Crystal record: Mo3ZrN4 (P-6m2)

This crystal was modelled from Hf3ZrN4 (P-6m2; itself made from HfN by substitution) by replacing Hf by Mo.

How was it computed?
The DFT code relaxed the cell in PBEsol, with the DFT code's soft PAW datasets, plane waves to 420 eV, Gaussian smearing of 0.1 eV. A copy was also relaxed with the machine-learned potential SevenNet-0.

Computing times, on virtual CPUs of a shared Intel Xeon (Granite Rapids) server
Method | k-points | One run
PBEsol | 14×14×4 | 47 s on 1 CPU
r2SCAN | 14×14×4 | 37 s on 1 CPU
SevenNet-0 | n/a | under 1 s on 1 CPU
One run is the wall time to compute the 8-atom cell from scratch, at fixed geometry with those k-points, plus any analysis of its bands, orbitals and charges, which differs between methods.

The resistivity is only the part that phonons cause in a perfect, ordered crystal, by the Boltzmann equation with harmonic phonons and no thermal expansion. In tests, half of 39 compounds measured 1.2 to 2 times PBEsol's, in part from their defects. A third measured more, carbides often several times as much, and a few somewhat less. The mean over directions is the inverse of the mean conductivity, and is near a polycrystal's value.

Where are the atoms?
data_Mo3ZrN4
_symmetry_space_group_name_H-M 'P-6m2'
_symmetry_Int_Tables_number 187
_cell_length_a 2.936
_cell_length_b 2.936
_cell_length_c 11.009
_cell_angle_alpha 90
_cell_angle_beta 90
_cell_angle_gamma 120
loop_
_atom_site_label
_atom_site_fract_x
_atom_site_fract_y
_atom_site_fract_z
N1 0.6667 0.3333 0.121
N2 0.6667 0.3333 0.3589
Zr1 0 0 0.5
Mo1 0.3333 0.6667 0.2476
Mo2 0 0 0

What does the calculation predict?
Property | Method and value
Formation energy (eV/atom) | PBEsol gives −0.693, SevenNet-0 gives −0.605
Volume per atom (Å³) | PBEsol gives 10.28, SevenNet-0 gives 10.75
Resistivity from phonons at 300 K (mean over directions), in μΩ cm | PBEsol gives 50.3
Bulk modulus (GPa) | PBEsol gives 333, SevenNet-0 gives 295

It has no band gap in PBEsol, and the states at the Fermi level are mainly Mo d.

What is known of its stability?
At 0 K, PBEsol finds no imaginary vibration in a supercell of 144 atoms, though SevenNet-0 finds it unstable, with imaginary vibration in a supercell of 32 atoms (down to 143i cm⁻¹).